Relaxed structures: LaGaAl

In LaGaAl, one Al atom in 8 was replaced by Si, Ge or In. All runs used one cell of 24 atoms, in which the atoms and the lattice relaxed.

Si substituting for Al in LaGaAl (P63/mmc), 1 in 8, relaxed in r2SCAN:
{"group": "P-6m2", "cell": {"a": 8.661, "c": 9.02}, "sites": [["Al", "1e", "2/3", "1/3", 0], ["Al", "3j", 0.1668, 0.3336, 0], ["Al", "3k", 0.501, 0.002, 0.5], ["Ga", "1a", 0, 0, 0], ["Ga", "1f", "2/3", "1/3", 0.5], ["Ga", "3j", 0.5008, 0.0016, 0], ["Ga", "3k", 0.1662, 0.3324, 0.5], ["La", "2h", "1/3", "2/3", 0.2477], ["La", "6n", 0.3274, 0.1637, 0.2513], ["Si", "1b", 0, 0, 0.5]]}

Si substituting for Al in LaGaAl (P63/mmc), 1 in 8, relaxed in PBEsol:
{"group": "P-6m2", "cell": {"a": 8.63, "c": 8.749}, "sites": [["Al", "1e", "2/3", "1/3", 0], ["Al", "3j", 0.1669, 0.3337, 0], ["Al", "3k", 0.5007, 0.0014, 0.5], ["Ga", "1a", 0, 0, 0], ["Ga", "1f", "2/3", "1/3", 0.5], ["Ga", "3j", 0.5008, 0.0016, 0], ["Ga", "3k", 0.1659, 0.3318, 0.5], ["La", "2h", "1/3", "2/3", 0.2479], ["La", "6n", 0.3267, 0.1634, 0.2516], ["Si", "1b", 0, 0, 0.5]]}

Si substituting for Al in LaGaAl (P63/mmc), 1 in 8, relaxed in HSE06:
{"group": "P-6m2", "cell": {"a": 8.681, "c": 8.947}, "sites": [["Al", "1e", "2/3", "1/3", 0], ["Al", "3j", 0.1667, 0.3335, 0], ["Al", "3k", 0.501, 0.0021, 0.5], ["Ga", "1a", 0, 0, 0], ["Ga", "1f", "2/3", "1/3", 0.5], ["Ga", "3j", 0.5009, 0.0017, 0], ["Ga", "3k", 0.1663, 0.3326, 0.5], ["La", "2h", "1/3", "2/3", 0.2476], ["La", "6n", 0.3272, 0.1636, 0.2514], ["Si", "1b", 0, 0, 0.5]]}

Ge substituting for Al in LaGaAl (P63/mmc), 1 in 8, relaxed in r2SCAN:
{"group": "P-6m2", "cell": {"a": 8.678, "c": 9.017}, "sites": [["Al", "1e", "2/3", "1/3", 0], ["Al", "3j", 0.1666, 0.3332, 0], ["Al", "3k", 0.5015, 0.0029, 0.5], ["Ga", "1a", 0, 0, 0], ["Ga", "1f", "2/3", "1/3", 0.5], ["Ga", "3j", 0.5008, 0.0017, 0], ["Ga", "3k", 0.1689, 0.3377, 0.5], ["Ge", "1b", 0, 0, 0.5], ["La", "2h", "1/3", "2/3", 0.247], ["La", "6n", 0.3278, 0.1639, 0.251]]}

Ge substituting for Al in LaGaAl (P63/mmc), 1 in 8, relaxed in PBEsol:
{"group": "P-6m2", "cell": {"a": 8.647, "c": 8.749}, "sites": [["Al", "1e", "2/3", "1/3", 0], ["Al", "3j", 0.1667, 0.3334, 0], ["Al", "3k", 0.5012, 0.0024, 0.5], ["Ga", "1a", 0, 0, 0], ["Ga", "1f", "2/3", "1/3", 0.5], ["Ga", "3j", 0.5008, 0.0016, 0], ["Ga", "3k", 0.1685, 0.337, 0.5], ["Ge", "1b", 0, 0, 0.5], ["La", "2h", "1/3", "2/3", 0.2472], ["La", "6n", 0.3273, 0.1637, 0.2513]]}

Ge substituting for Al in LaGaAl (P63/mmc), 1 in 8, relaxed in HSE06:
{"group": "P-6m2", "cell": {"a": 8.698, "c": 8.947}, "sites": [["Al", "1e", "2/3", "1/3", 0], ["Al", "3j", 0.1666, 0.3332, 0], ["Al", "3k", 0.5014, 0.0029, 0.5], ["Ga", "1a", 0, 0, 0], ["Ga", "1f", "2/3", "1/3", 0.5], ["Ga", "3j", 0.5008, 0.0017, 0], ["Ga", "3k", 0.1688, 0.3376, 0.5], ["Ge", "1b", 0, 0, 0.5], ["La", "2h", "1/3", "2/3", 0.2469], ["La", "6n", 0.3278, 0.1639, 0.251]]}

In substituting for Al in LaGaAl (P63/mmc), 1 in 8, relaxed in r2SCAN:
{"group": "P-6m2", "cell": {"a": 8.753, "c": 9.038}, "sites": [["Al", "1e", "2/3", "1/3", 0], ["Al", "3j", 0.1664, 0.3327, 0], ["Al", "3k", 0.5008, 0.0016, 0.5], ["Ga", "1a", 0, 0, 0], ["Ga", "1f", "2/3", "1/3", 0.5], ["Ga", "3j", 0.0003, 0.5002, 0], ["Ga", "3k", 0.1723, 0.3446, 0.5], ["In", "1b", 0, 0, 0.5], ["La", "2h", "1/3", "2/3", 0.2487], ["La", "6n", 0.3357, 0.1678, 0.2488]]}

In substituting for Al in LaGaAl (P63/mmc), 1 in 8, relaxed in PBEsol:
{"group": "P-6m2", "cell": {"a": 8.721, "c": 8.759}, "sites": [["Al", "1e", "2/3", "1/3", 0], ["Al", "3j", 0.1663, 0.3327, 0], ["Al", "3k", 0.501, 0.0019, 0.5], ["Ga", "1a", 0, 0, 0], ["Ga", "1f", "2/3", "1/3", 0.5], ["Ga", "3j", 0.0003, 0.5002, 0], ["Ga", "3k", 0.1722, 0.3443, 0.5], ["In", "1b", 0, 0, 0.5], ["La", "2h", "1/3", "2/3", 0.2486], ["La", "6n", 0.3358, 0.1679, 0.2489]]}

In substituting for Al in LaGaAl (P63/mmc), 1 in 8, relaxed in HSE06:
{"group": "P-6m2", "cell": {"a": 8.774, "c": 8.97}, "sites": [["Al", "1e", "2/3", "1/3", 0], ["Al", "3j", 0.1664, 0.3327, 0], ["Al", "3k", 0.5008, 0.0015, 0.5], ["Ga", "1a", 0, 0, 0], ["Ga", "1f", "2/3", "1/3", 0.5], ["Ga", "3j", 0.0004, 0.5002, 0], ["Ga", "3k", 0.1721, 0.3441, 0.5], ["In", "1b", 0, 0, 0.5], ["La", "2h", "1/3", "2/3", 0.2486], ["La", "6n", 0.3359, 0.168, 0.2488]]}
